Computed properties of Pt3PdCoNiSi3Ge3 (P1)

Pt3PdCoNiSi3Ge3 was modelled from Pt3PdNi2Si6 (Pmm2; itself made from NiSi by substitution) by replacing 50% of the Ni by Co in an ordered pattern, then making a 2 + 2 superlattice of Si and Ge (010) planes (on the ordered crystal's own axes).

Method
The geometry is from r2SCAN (500 eV cutoff). Values from the hybrid HSE06 follow a separate relaxation.

Computing times, on virtual CPUs of a shared AMD EPYC server
Method | k-points | One run
r2SCAN | 7×5×3 | 3.8 min on 4 CPUs
r2SCAN (second run) | 7×5×3 | 2.4 min on 4 CPUs
HSE06 | 7×5×3 | 2.6 min on 16 CPUs
One run is the wall time to compute the 24-atom cell from scratch, at fixed geometry with those k-points, plus any analysis of its bands, orbitals and charges, which differs between methods.

The properties listed below are for a state with no moment on Co or Ni. HSE06 tends to make a metal's bands too wide and its moments too large, so a GGA is often nearer to measurement. The density of states is a broadened average over interpolated bands, and can be 20% or more from the value at the Fermi level itself.

Structure
The crystal is triclinic (P1). Its primitive cell in fractional coordinates:
a, b, c = 4.963, 6.72, 10.202 Å; α, β, γ = 90°, 90.09°, 90.14°
Ge 0.1718 0.9961 0.3361
Ge 0.8245 0.2495 0.1902
Ge 0.1644 0.0005 0.0014
Ge 0.8277 0.2498 0.8194
Ge 0.1626 0.9976 0.6634
Ge 0.8246 0.2504 0.4884
Si 0.1483 0.5052 0.3355
Si 0.8343 0.7469 0.1866
Si 0.1637 0.5028 0.9995
Si 0.8338 0.7469 0.8215
Si 0.144 0.5045 0.6652
Si 0.8362 0.7452 0.4924
Co 0.6782 0.9801 0.3403
Co 0.682 0.5176 0.3387
Ni 0.6767 0.9809 0.6606
Ni 0.6819 0.5162 0.6621
Pd 0.6668 0.9866 0.9986
Pd 0.6808 0.5131 0.9992
Pt 0.3294 0.2698 0.1698
Pt 0.3325 0.7334 0.1707
Pt 0.3334 0.2693 0.8266
Pt 0.3334 0.7344 0.8263
Pt 0.3313 0.2719 0.5044
Pt 0.3378 0.7313 0.5032

Stability
At 0 K, the machine-learned potential MACE-MPA-0 finds no imaginary vibration in a supercell of 48 atoms.

Properties
Property | Method and value
Formation energy (eV/atom) | r2SCAN gives −0.366, HSE06 gives −0.462
Volume per atom (Å³) | r2SCAN gives 14.18, HSE06 gives 13.98
Density of states within 0.4 eV of E_F (states/eV per atom) | r2SCAN gives 0.18, HSE06 gives 0.12

It has no band gap in r2SCAN. It has none in HSE06 either.